Relaxed structures: TaGe2

In TaGe2, a fraction x of the Ta atoms was replaced by Nb. Every composition used one cell of 9 atoms with 3 of these sites, and the atoms and the lattice relaxed.

TaNb2Ge6 (C222), relaxed in PBEsol (GPAW):
{"group": "C222", "cell": {"a": 4.939, "b": 8.555, "c": 6.748}, "sites": [["Ge", "4h", 0, 0.3361, 0.5], ["Ge", "8l", 0.2458, 0.4174, 0.8339], ["Nb", "4k", 0.25, 0.25, 0.1678], ["Ta", "2d", 0, 0, 0.5]]}

NbGe2 (P6222), relaxed in PBEsol (GPAW):
{"group": "P6_222", "cell": {"a": 4.938, "c": 6.753}, "sites": [["Ge", "6j", 0.1641, 0.3281, 0.5], ["Nb", "3d", 0, 0.5, "1/6"]]}
